Crystal record: ZrWAlC (P63mc)

ZrWAlC was built from NbWAlC (P63mc; itself made from Nb2AlC by substitution) by replacing Nb by Zr.

The geometry is from PBEsol (420 eV cutoff) under symmetry constraints. Values from the machine-learned potential MACE-MPA-0 and r2SCAN follow a separate relaxation.

Computing times, on virtual CPUs of a shared Intel Xeon (Granite Rapids) server
Method | k-points | One run
PBEsol | 14×14×3 | 59 s on 1 CPU
r2SCAN | 14×14×3 | 2.2 min on 2 CPUs
MACE-MPA-0 | n/a | under 1 s on 1 CPU
One run is the wall time to compute the 8-atom cell from scratch, at fixed geometry with those k-points, plus any analysis of its bands, orbitals and charges, which differs between methods.

The formation energy's elemental references include diamond-cubic C. The resistivity is only the part that phonons cause in a perfect, ordered crystal, by the Boltzmann equation with harmonic phonons and no thermal expansion. In tests, half of 39 compounds measured 1.2 to 2 times PBEsol's, in part from their defects. A third measured more, carbides often several times as much, and a few somewhat less. Spin-orbit coupling is left out, and can matter with W: in tests with Ta, W, Re, Ir and Pt, leaving it out put the resistivity 4 to 36% low. The mean over directions is the inverse of the mean conductivity, and is near a polycrystal's value.

data_ZrWAlC
_symmetry_space_group_name_H-M 'P63mc'
_symmetry_Int_Tables_number 186
_cell_length_a 3.115
_cell_length_b 3.115
_cell_length_c 13.977
_cell_angle_alpha 90
_cell_angle_beta 90
_cell_angle_gamma 120
loop_
_atom_site_label
_atom_site_fract_x
_atom_site_fract_y
_atom_site_fract_z
C1 0 0 0.4918
Al1 0.6667 0.3333 0.2585
Zr1 0.3333 0.6667 0.0882
W1 0.3333 0.6667 0.4114

At 0 K, PBEsol finds no imaginary vibration in a supercell of 144 atoms.

Method | Formation energy (eV/atom) | Volume per atom (Å³) | Resistivity from phonons at 300 K (mean over directions), in μΩ cm | Bulk modulus (GPa)
PBEsol | −0.432 | 14.69 | 33.7 | 175
MACE-MPA-0 | −0.393 | 14.88 | n/a | 154
r2SCAN | −0.434 | 14.91 | 41.4 | n/a

It has no band gap in PBEsol, and the states at the Fermi level are mainly W d and Zr d.